AgS4Br (I41/a)

The starting structure is that of AgO4I (I4_1/a), with I replaced by Br and O replaced by S.

The geometry is from PBEsol (VASP, 450 eV cutoff) under symmetry constraints.

Computing times, on virtual CPUs of a shared server
Method | k-points | One run
PBEsol (VASP) | 5×5×5 | 5.5 min on 1 CPU
One run is the wall time to compute the 12-atom cell from scratch, at fixed geometry with those k-points, plus any analysis of its bands, orbitals and charges, which differs between methods.

A machine-learned potential finds that this structure, once disturbed, distorts and gains at least 262 meV per atom. The formation energy's elemental references include the Br2 molecule and the S8 molecule.

The crystal is tetragonal (I41/a). Its primitive cell in extended XYZ format, in Å:
12
Lattice="0 -5.9201 0 -5.9201 0 0 2.96 -2.96 -8.5876" pbc="T T T"
S -0.941 -4.509 -6.687
S -1.411 -3.901 -2.394
S -4.509 -2.019 -2.394
S 0.941 -7.331 -6.687
S -0.941 -7.469 -6.194
S -4.371 -3.901 -1.9
S -1.549 -2.019 -1.9
S 0.941 -4.371 -6.194
Br -2.96 -5.92 -4.294
Br 0 0 0
Ag -2.96 -2.96 0
Ag 0 -2.96 -4.294

Ag has 8 S at 2.55 to 3.00 Å.

The machine-learned potential PET-OMat-S relaxes the crystal into a higher symmetry, or very nearly so. In PBEsol it is unstable against its elements.

Method | Formation energy (eV/atom) | Volume per atom (Å³)
PBEsol | 0.245 | 25.08

It has no band gap in PBEsol.